Relaxed structures: Lu2BiSbO6

In Lu2BiSbO6, every Sb atom was replaced by P, Sc, Y or In. Each began in the structure of Lu2BiSbO6, and the atoms and the lattice relaxed within its symmetry.

Lu2BiSbO6 (R3), relaxed in r2SCAN+rVV10:
{"group": "R3", "cell": {"a": 6.026, "c": 15.017}, "sites": [["Bi", "3a", 0, 0, 0.7052], ["Lu", "3a", 0, 0, 0.4997], ["Lu", "3a", 0, 0, 0.9954], ["O", "9b", 0.037, 0.4602, 0.2753], ["O", "9b", 0.0439, 0.586, 0.7782], ["Sb", "3a", 0, 0, 0.1975]]}

Lu2BiPO6 (R3m), relaxed in PBEsol (doubtful: two programs disagree under PBEsol):
{"group": "R3m", "cell": {"a": 5.989, "c": 15.821}, "sites": [["Bi", "3a", 0, 0, 0.2989], ["Lu", "3a", 0, 0, 0.0055], ["Lu", "3a", 0, 0, 0.4911], ["O", "9b", 0.1842, 0.3685, 0.0557], ["O", "9b", 0.1954, 0.3908, 0.5499], ["P", "3a", 0, 0, 0.8294]]}

Lu2BiPO6 (R3m), relaxed in r2SCAN+rVV10:
{"group": "R3m", "cell": {"a": 6.003, "c": 15.633}, "sites": [["Bi", "3a", 0, 0, 0.2981], ["Lu", "3a", 0, 0, 0.0068], ["Lu", "3a", 0, 0, 0.4926], ["O", "9b", 0.1851, 0.3702, 0.0556], ["O", "9b", 0.1964, 0.3928, 0.5496], ["P", "3a", 0, 0, 0.8288]]}

Lu2ScBiO6 (R3), relaxed in PBEsol (doubtful: two programs disagree under PBEsol):
{"group": "R3", "cell": {"a": 5.64, "c": 14.818}, "sites": [["Bi", "3a", 0, 0, 0.2795], ["Lu", "3a", 0, 0, 0.0035], ["Lu", "3a", 0, 0, 0.497], ["O", "9b", 0.0113, 0.3158, 0.3977], ["O", "9b", 0.0691, 0.6947, 0.5593], ["Sc", "3a", 0, 0, 0.791]]}

Lu2ScBiO6 (R3), relaxed in r2SCAN+rVV10:
{"group": "R3", "cell": {"a": 5.649, "c": 14.8}, "sites": [["Bi", "3a", 0, 0, 0.2788], ["Lu", "3a", 0, 0, 0.0037], ["Lu", "3a", 0, 0, 0.4972], ["O", "9b", 0.011, 0.3153, 0.3976], ["O", "9b", 0.0686, 0.6946, 0.5595], ["Sc", "3a", 0, 0, 0.7909]]}

Lu2YBiO6 (R3), relaxed in PBEsol (doubtful: two programs disagree under PBEsol):
{"group": "R3", "cell": {"a": 5.765, "c": 14.876}, "sites": [["Bi", "3a", 0, 0, 0.2819], ["Lu", "3a", 0, 0, 0.0008], ["Lu", "3a", 0, 0, 0.5], ["O", "9b", 0.0445, 0.3657, 0.0625], ["O", "9b", 0.0706, 0.7039, 0.5622], ["Y", "3a", 0, 0, 0.7849]]}

Lu2YBiO6 (R3), relaxed in r2SCAN+rVV10:
{"group": "R3", "cell": {"a": 5.78, "c": 14.827}, "sites": [["Bi", "3a", 0, 0, 0.2814], ["Lu", "3a", 0, 0, 0.001], ["Lu", "3a", 0, 0, 0.5004], ["O", "9b", 0.0462, 0.3668, 0.0622], ["O", "9b", 0.071, 0.7049, 0.5627], ["Y", "3a", 0, 0, 0.7843]]}

Lu2InBiO6 (R3), relaxed in PBEsol (doubtful: two programs disagree under PBEsol):
{"group": "R3", "cell": {"a": 5.694, "c": 14.947}, "sites": [["Bi", "3a", 0, 0, 0.2799], ["In", "3a", 0, 0, 0.7884], ["Lu", "3a", 0, 0, 0.0017], ["Lu", "3a", 0, 0, 0.4979], ["O", "9b", 0.0295, 0.3628, 0.0634], ["O", "9b", 0.0663, 0.6976, 0.5612]]}

Lu2InBiO6 (R3), relaxed in r2SCAN+rVV10:
{"group": "R3", "cell": {"a": 5.697, "c": 14.89}, "sites": [["Bi", "3a", 0, 0, 0.7209], ["In", "3a", 0, 0, 0.2116], ["Lu", "3a", 0, 0, 0.5019], ["Lu", "3a", 0, 0, 0.9978], ["O", "9b", 0.0298, 0.362, 0.2699], ["O", "9b", 0.0306, 0.7331, 0.1054]]}

Lu2YBiO6 (R3), held on the lattice of Lu2BiSbO6, relaxed in r2SCAN:
{"group": "R3", "cell": {"a": 6.096, "c": 15.574}, "sites": [["Bi", "3a", 0, 0, 0.7007], ["Lu", "3a", 0, 0, 0.0069], ["Lu", "3a", 0, 0, 0.4949], ["O", "9b", 0.019, 0.2928, 0.6084], ["O", "9b", 0.0349, 0.6003, 0.7739], ["Y", "3a", 0, 0, 0.2087]]}

Lu2YBiO6 (R3), held on the lattice of Lu2BiSbO6, relaxed in PBEsol:
{"group": "R3", "cell": {"a": 5.964, "c": 14.929}, "sites": [["Bi", "3a", 0, 0, 0.7133], ["Lu", "3a", 0, 0, 0.0009], ["Lu", "3a", 0, 0, 0.4979], ["O", "9b", 0.0121, 0.2971, 0.6055], ["O", "9b", 0.0351, 0.6251, 0.7719], ["Y", "3a", 0, 0, 0.2139]]}

Lu2YBiO6 (R3), held on the lattice of Lu2BiSbO6, relaxed in r2SCAN+rVV10:
{"group": "R3", "cell": {"a": 6.026, "c": 15.022}, "sites": [["Bi", "3a", 0, 0, 0.2896], ["Lu", "3a", 0, 0, 0.5034], ["Lu", "3a", 0, 0, 0.9979], ["O", "9b", 0.0526, 0.3725, 0.06], ["O", "9b", 0.0825, 0.7143, 0.5613], ["Y", "3a", 0, 0, 0.7868]]}
